Sc3FeS6 (R-3)

This crystal was built from Sc3VO6 (R-3) by replacing V by Fe, then replacing O by S.

Structure relaxed by r2SCAN in our DFT code. Also run on that structure: the hybrid HSE06 (VASP). Relaxed separately: PBEsol (our DFT code).

Computing times, on virtual CPUs of a shared AMD EPYC server
Method | k-points | One run
r2SCAN (our DFT code) | 4×4×4 | 66 s on 2 CPUs
PBEsol (our DFT code) | 4×4×4 | 81 s on 1 CPU
r2SCAN (our DFT code, second run) | 4×4×4 | 53 s on 2 CPUs
HSE06 (VASP) | 2×2×2 | not given
One run is the wall time to compute the 20-atom cell from scratch, at fixed geometry with those k-points, plus any analysis of its bands, orbitals and charges, which differs between methods.

The formation energy's elemental references include the S8 molecule. The density of states is a broadened average over interpolated bands, and can be 20% or more from the value at the Fermi level itself. Bulk Sc3FeS6 was computed with parallel spins. At its relaxed geometry under PBEsol, one antiparallel start ends about 25 meV per magnetic atom higher, and no other order was tried. That test may not hold for r2SCAN, which finds much larger moments. A review of the runs doubts the spin moment per atom and band gap from HSE06 (VASP), as the run may have ended in a false, metastable or unconverged electronic or spin state.

Trigonal, R-3 (No. 148, hexagonal axes), with a = 10.607 Å, c = 12.757 Å
S 18f (0.0178, 0.2039, 0.3967), 18f (0.1912, 0.1606, 0.1195)
Sc 18f (0.0528, 0.2723, 0.2020)
Fe 3a (0, 0, 0), 3b (0, 0, 1/2)

Band gap (eV): r2SCAN gives 0.50, HSE06 gives 0.00, PBEsol gives 0.00
Formation energy (eV/atom): r2SCAN gives −1.704, PBEsol gives −1.483
Spin moment per atom (μB): r2SCAN gives 0.50, HSE06 gives 0.40, PBEsol gives 0.10
Volume per atom (Å³): r2SCAN gives 20.72, PBEsol gives 18.95
Bulk modulus (GPa): r2SCAN gives 80, PBEsol gives 81
Density of states within 0.4 eV of E_F (states/eV per atom): PBEsol gives 0.38

In r2SCAN the valence edge is mainly S p; the conduction edge is mainly Fe d. Local-orbital LDA in the program CP2K has no result, as it didn't converge within the allowed steps. PBEsol+DMFT in the program w2dynamics has no result, as it moved more charge than its fixed density allows.